Relaxed structures: Nb2WMo8

Films of Nb2WMo8 with (001) faces were cut to different thicknesses. Each has the bulk's composition, and bare surfaces. Indices refer to the conventional cell of the ordered crystal (C2/m). The in-plane lattice was held at the bulk's, and all atoms relaxed.

Nb2WMo8 (C2/m), relaxed in r2SCAN+rVV10:
{"group": "C2/m", "cell": {"a": 16.186, "b": 3.163, "c": 7.096, "beta": 105.27}, "sites": [["Mo", "4i", 0.0442, 0.5, 0.7258], ["Mo", "4i", 0.0888, 0, 0.4508], ["Mo", "4i", 0.1347, 0.5, 0.1769], ["Mo", "4i", 0.1801, 0, 0.9104], ["Nb", "4i", 0.2259, 0.5, 0.6396], ["W", "2a", 0, 0, 0]]}

The (001) surface of Nb2WMo8 (C2/m), 6.8 Å film, relaxed in r2SCAN:
11
Lattice="3.1694 0 0 -1.5847 8.1137 0 0 0 19.1477" pbc="T T F"
Mo 1.585 5.68 6.7
Nb 1.585 2.481 7.228
Mo 0 7.383 7.679
Mo 0 4.363 8.352
Mo 0 1.219 8.889
W 1.585 6.241 9.574
Mo 1.585 3.148 10.259
Mo 1.585 0.005 10.796
Mo 0 5.099 11.468
Nb 0 1.886 11.92
Mo 1.585 6.801 12.447

The (001) surface of Nb2WMo8 (C2/m), 6.8 Å film, relaxed in PBEsol:
11
Lattice="3.1501 0 0 -1.575 8.0518 0 0 0 19.1477" pbc="T T F"
Mo 1.575 5.629 6.731
Nb 1.575 2.478 7.221
Mo 0 7.347 7.69
Mo 0 4.322 8.37
Mo 0 1.21 8.895
W 1.575 6.193 9.574
Mo 1.575 3.124 10.253
Mo 1.575 0.013 10.777
Mo 0 5.039 11.458
Nb 0 1.856 11.926
Mo 1.575 6.757 12.416

The (001) surface of Nb2WMo8 (C2/m), 6.8 Å film, relaxed in r2SCAN+rVV10:
11
Lattice="3.1625 0 0 -1.5813 8.093 0 0 0 19.1477" pbc="T T F"
Mo 1.581 5.663 6.705
Nb 1.581 2.477 7.222
Mo 0 7.37 7.683
Mo 0 4.351 8.356
Mo 0 1.216 8.893
W 1.581 6.225 9.574
Mo 1.581 3.14 10.255
Mo 1.581 0.006 10.792
Mo 0 5.08 11.465
Nb 0 1.88 11.926
Mo 1.581 6.787 12.443

The (001) surface of Nb2WMo8 (C2/m), 13.6 Å film, relaxed in r2SCAN+rVV10:
22
Lattice="3.1625 0 0 -1.5813 8.093 0 0 0 25.9613" pbc="T T F"
Mo 1.581 5.709 6.691
Nb 1.581 2.475 7.187
Mo 0 7.377 7.686
Mo 0 4.368 8.344
Mo 0 1.237 8.9
W 1.581 6.238 9.59
Mo 1.581 3.151 10.18
Mo 1.581 0.001 10.775
Mo 0 5.004 11.441
Nb 0 1.889 12.02
Mo 1.581 6.822 12.649
Mo 1.581 3.759 13.312
Nb 1.581 0.6 13.941
Mo 0 5.578 14.52
Mo 0 2.488 15.186
Mo 1.581 7.43 15.781
W 1.581 4.343 16.371
Mo 1.581 1.251 17.061
Mo 0 6.214 17.618
Mo 0 3.204 18.275
Nb 0 0.014 18.775
Mo 1.581 4.873 19.27

The (001) surface of Nb2WMo8 (C2/m), 20.4 Å film, relaxed in r2SCAN:
33
Lattice="3.1694 0 0 -1.5847 8.1137 0 0 0 32.775" pbc="T T F"
Mo 1.585 5.73 6.655
Nb 1.585 2.494 7.158
Mo 0 7.395 7.643
Mo 0 4.384 8.308
Mo 0 1.247 8.865
W 1.585 6.261 9.559
Mo 1.585 3.167 10.151
Mo 1.585 0.006 10.738
Mo 0 5.021 11.411
Nb 0 1.902 11.992
Mo 1.585 6.843 12.629
Mo 1.585 3.773 13.297
Nb 1.585 0.598 13.909
Mo 0 5.601 14.504
Mo 0 2.514 15.17
Mo 1.585 7.459 15.777
W 1.585 4.368 16.388
Mo 1.585 1.276 16.998
Mo 0 6.221 17.605
Mo 0 3.135 18.271
Nb 0 0.023 18.866
Mo 1.585 4.962 19.478
Mo 1.585 1.893 20.146
Nb 0 6.834 20.783
Mo 0 3.714 21.364
Mo 0 0.615 22.037
Mo 1.585 5.569 22.624
W 1.585 2.475 23.216
Mo 0 7.488 23.91
Mo 0 4.351 24.467
Mo 0 1.34 25.132
Nb 1.585 6.241 25.617
Mo 1.585 3.005 26.12

The (001) surface of Nb2WMo8 (C2/m), 20.4 Å film, relaxed in PBEsol:
33
Lattice="3.1501 0 0 -1.575 8.0518 0 0 0 32.775" pbc="T T F"
Mo 1.575 5.68 6.729
Nb 1.575 2.481 7.21
Mo 0 7.357 7.71
Mo 0 4.347 8.365
Mo 0 1.235 8.92
W 1.575 6.211 9.606
Mo 1.575 3.135 10.196
Mo 1.575 0.012 10.778
Mo 0 4.981 11.447
Nb 0 1.885 12.029
Mo 1.575 6.791 12.657
Mo 1.575 3.741 13.316
Nb 1.575 0.596 13.925
Mo 0 5.558 14.516
Mo 0 2.491 15.177
Mo 1.575 7.405 15.778
W 1.575 4.334 16.388
Mo 1.575 1.264 16.997
Mo 0 6.178 17.598
Mo 0 3.111 18.259
Nb 0 0.021 18.85
Mo 1.575 4.928 19.459
Mo 1.575 1.878 20.118
Nb 0 6.784 20.746
Mo 0 3.688 21.328
Mo 0 0.605 21.997
Mo 1.575 5.534 22.579
W 1.575 2.458 23.169
Mo 0 7.434 23.855
Mo 0 4.322 24.41
Mo 0 1.311 25.065
Nb 1.575 6.188 25.565
Mo 1.575 2.989 26.046

The (001) surface of Nb2WMo8 (C2/m), 20.4 Å film, relaxed in r2SCAN+rVV10:
33
Lattice="3.1625 0 0 -1.5813 8.093 0 0 0 32.775" pbc="T T F"
Mo 1.581 5.711 6.674
Nb 1.581 2.486 7.169
Mo 0 7.382 7.664
Mo 0 4.372 8.326
Mo 0 1.241 8.884
W 1.581 6.242 9.575
Mo 1.581 3.155 10.164
Mo 1.581 0.005 10.751
Mo 0 5.006 11.423
Nb 0 1.895 12.003
Mo 1.581 6.824 12.639
Mo 1.581 3.762 13.304
Nb 1.581 0.597 13.915
Mo 0 5.586 14.509
Mo 0 2.507 15.172
Mo 1.581 7.44 15.778
W 1.581 4.357 16.388
Mo 1.581 1.273 16.997
Mo 0 6.206 17.603
Mo 0 3.127 18.266
Nb 0 0.023 18.86
Mo 1.581 4.951 19.471
Mo 1.581 1.889 20.136
Nb 0 6.818 20.772
Mo 0 3.707 21.352
Mo 0 0.615 22.024
Mo 1.581 5.558 22.611
W 1.581 2.471 23.2
Mo 0 7.472 23.891
Mo 0 4.341 24.449
Mo 0 1.332 25.111
Nb 1.581 6.227 25.606
Mo 1.581 3.002 26.101
